Relaxed structures: GeSi2N4

One point defect at a time was put into GeSi2N4: Si vacancy (6-fold site); Ge-on-Si antisite (4-fold site). The perfect cell has 28 atoms. Its lattice was held, and the atoms relaxed.

A neutral Ge-on-Si antisite (4-fold site) in GeSi2N4 (Imma), 28-atom cell, relaxed in PBEsol (VASP):
28
Lattice="-5.5838 0 0 0 -5.6044 0 0 0 7.9156" pbc="T T T"
N -4.162 -1.401 0.095
N -1.422 -1.401 0.095
Ge 0 -4.203 0.973
N -2.792 -2.716 1.974
N 0 -2.659 2.028
Si -4.181 -1.401 1.995
Si -1.403 -1.401 1.995
N -2.792 -0.086 1.974
N 0 -0.143 2.028
Si -2.792 -4.203 2.992
N -4.213 -1.401 3.88
N -1.371 -1.401 3.88
N -4.223 -4.203 4.043
N -1.361 -4.203 4.043
Ge 0 -2.794 3.973
Ge 0 -0.008 3.973
Si -2.792 -1.401 4.927
N -2.792 -5.52 5.924
N 0 -5.511 5.938
Si -4.179 -4.203 5.921
Si -1.405 -4.203 5.921
N -2.792 -2.887 5.924
N 0 -2.895 5.938
Si 0 -1.401 6.944
N -4.107 -4.203 7.777
N -1.477 -4.203 7.777
Ge -2.792 -2.794 7.9
Ge -2.792 -0.009 7.9
